Pd3Pt5In4 (P-1)

This crystal was derived from Pd2In (C2/m) by replacing 62.5% of the Pd by Pt in an ordered pattern.

The geometry is from r2SCAN (our DFT code, 500 eV cutoff) under symmetry constraints. Values from the hybrid HSE06 (our DFT code), PBEsol (our DFT code) and the machine-learned potential SevenNet-0 follow a separate relaxation.

Computing times, on virtual CPUs of a shared Intel Xeon server
Method | k-points | One run
r2SCAN (our DFT code) | 7×5×5 | 3.2 min on 2 CPUs
PBEsol (our DFT code) | 7×5×5 | 4.7 min on 1 CPU
SCAN+rVV10 (VASP) | 7×5×5 | not given
r2SCAN+SOC (our DFT code) | 7×5×5 | 3.4 min on 8 CPUs
HSE06 (our DFT code) | 7×5×5 | 3.7 min on 8 CPUs
HSEsol (our DFT code) | 7×5×5 | 3.7 min on 8 CPUs
SevenNet-0 | n/a | under 1 s on 1 CPU
One run is the wall time to compute the 12-atom cell from scratch, at fixed geometry with those k-points, plus any analysis of its bands, orbitals and charges, which differs between methods.

HSE06 tends to make a metal's bands too wide and its moments too large, so a GGA is often nearer to measurement. The density of states is a broadened average over interpolated bands, and can be 20% or more from the value at the Fermi level itself.

{"space_group": "P-1 (No. 2)", "abc_angstrom": [4.849, 6.598, 7.022], "angles": [67.55, 85.92, 73.87], "sites": [["Pd", "2i", 0.2519, 0.249, 0.2503], ["Pt", "1g", 0, 0.5, 0.5], ["Pd", "1d", 0.5, 0, 0], ["Pt", "2i", 0.651, 0.5042, 0.1785], ["Pt", "2i", 0.1458, 0.0077, 0.6787], ["In", "2i", 0.5764, 0.2287, 0.576], ["In", "2i", 0.0787, 0.7286, 0.0753]]}

Property | Method and value
Formation energy (eV/atom) | r2SCAN gives −0.530, HSE06 gives −0.647, PBEsol gives −0.465, SevenNet-0 gives −0.459
Volume per atom (Å³) | r2SCAN gives 16.61, HSE06 gives 16.57, PBEsol gives 16.30, SevenNet-0 gives 17.21
Bulk modulus (GPa) | PBEsol gives 185, SevenNet-0 gives 156
Density of states within 0.4 eV of E_F (states/eV per atom) | r2SCAN gives 0.32, HSE06 gives 0.25, PBEsol gives 0.36
Shear modulus (GPa) | PBEsol gives 60, SevenNet-0 gives 30
Debye temperature from elasticity (K) | PBEsol gives 265, SevenNet-0 gives 191

It has no band gap in r2SCAN. It has none in HSE06 or HSEsol either.

At 0 K, r2SCAN finds no imaginary vibration at the zone centre. Its r2SCAN energy of mixing from Pd2In and Pt2In in the C2/m structure is −22 meV/atom.